Relaxed structures: Hg2SeTe

In Hg2SeTe, one Hg atom in 16 (next to 4 Te) was replaced by Ag or Cd. All runs used one cell of 32 atoms, in which the atoms and the lattice relaxed.

Ag substituting for Hg (next to 4 Te) in Hg2SeTe (R3m), 1 in 16, relaxed in r2SCAN:
{"group": "R3m", "cell": {"a": 8.967, "c": 44.3}, "sites": [["Ag", "3a", 0, 0, 0.4991], ["Hg", "3a", 0, 0, 0.0006], ["Hg", "3a", 0, 0, 0.2548], ["Hg", "3a", 0, 0, 0.7471], ["Hg", "9b", 0.0049, 0.5024, 0.5001], ["Hg", "9b", 0.1683, 0.3365, 0.5867], ["Hg", "9b", 0.1686, 0.3371, 0.3331], ["Hg", "9b", 0.1703, 0.3406, 0.0779], ["Se", "3a", 0, 0, 0.6864], ["Se", "3a", 0, 0, 0.9399], ["Se", "9b", 0.167, 0.3341, 0.0181], ["Se", "9b", 0.1673, 0.3347, 0.2727], ["Te", "3a", 0, 0, 0.1904], ["Te", "3a", 0, 0, 0.4376], ["Te", "9b", 0.0091, 0.5045, 0.1897], ["Te", "9b", 0.1686, 0.3373, 0.7697]]}

Ag substituting for Hg (next to 4 Te) in Hg2SeTe (R3m), 1 in 16, relaxed in PBEsol:
{"group": "R3m", "cell": {"a": 8.886, "c": 43.895}, "sites": [["Ag", "3a", 0, 0, 0.501], ["Hg", "3a", 0, 0, 0.2536], ["Hg", "3a", 0, 0, 0.7455], ["Hg", "3a", 0, 0, 0.9997], ["Hg", "9b", 0.0021, 0.501, 0.0002], ["Hg", "9b", 0.0022, 0.5011, 0.7466], ["Hg", "9b", 0.0063, 0.5031, 0.2551], ["Hg", "9b", 0.1694, 0.3389, 0.8331], ["Se", "3a", 0, 0, 0.0604], ["Se", "3a", 0, 0, 0.314], ["Se", "9b", 0.0004, 0.5002, 0.315], ["Se", "9b", 0.0009, 0.5005, 0.0607], ["Te", "3a", 0, 0, 0.5621], ["Te", "3a", 0, 0, 0.8099], ["Te", "9b", 0.0029, 0.5015, 0.5636], ["Te", "9b", 0.172, 0.344, 0.1437]]}

Cd substituting for Hg (next to 4 Te) in Hg2SeTe (R3m), 1 in 16, relaxed in r2SCAN:
{"group": "R3m", "cell": {"a": 9.029, "c": 44.152}, "sites": [["Cd", "3a", 0, 0, 0], ["Hg", "3a", 0, 0, 0.2454], ["Hg", "3a", 0, 0, 0.5004], ["Hg", "3a", 0, 0, 0.7546], ["Hg", "9b", 0.1668, 0.3335, 0.3328], ["Hg", "9b", 0.1668, 0.3335, 0.0879], ["Hg", "9b", 0.1668, 0.3335, 0.8337], ["Hg", "9b", 0.1671, 0.3341, 0.5786], ["Se", "3a", 0, 0, 0.1849], ["Se", "3a", 0, 0, 0.4395], ["Se", "9b", 0.1667, 0.3333, 0.7728], ["Se", "9b", 0.1667, 0.3334, 0.5182], ["Te", "3a", 0, 0, 0.6902], ["Te", "3a", 0, 0, 0.936], ["Te", "9b", 0.0001, 0.5, 0.6901], ["Te", "9b", 0.1668, 0.3336, 0.2689]]}

Cd substituting for Hg (next to 4 Te) in Hg2SeTe (R3m), 1 in 16, relaxed in PBEsol:
{"group": "R3m", "cell": {"a": 8.949, "c": 43.775}, "sites": [["Cd", "3a", 0, 0, 0.5002], ["Hg", "3a", 0, 0, 0.2546], ["Hg", "3a", 0, 0, 0.7455], ["Hg", "3a", 0, 0, 0.9996], ["Hg", "9b", 0, 0.5, 0.7455], ["Hg", "9b", 0, 0.5, 0.5005], ["Hg", "9b", 0.0001, 0.5, 0.9996], ["Hg", "9b", 0.0005, 0.5002, 0.2547], ["Se", "3a", 0, 0, 0.0606], ["Se", "3a", 0, 0, 0.315], ["Se", "9b", 0, 0.5, 0.3151], ["Se", "9b", 0.1667, 0.3334, 0.3939], ["Te", "3a", 0, 0, 0.564], ["Te", "3a", 0, 0, 0.8099], ["Te", "9b", 0.0001, 0.5001, 0.5643], ["Te", "9b", 0.1669, 0.3337, 0.1433]]}
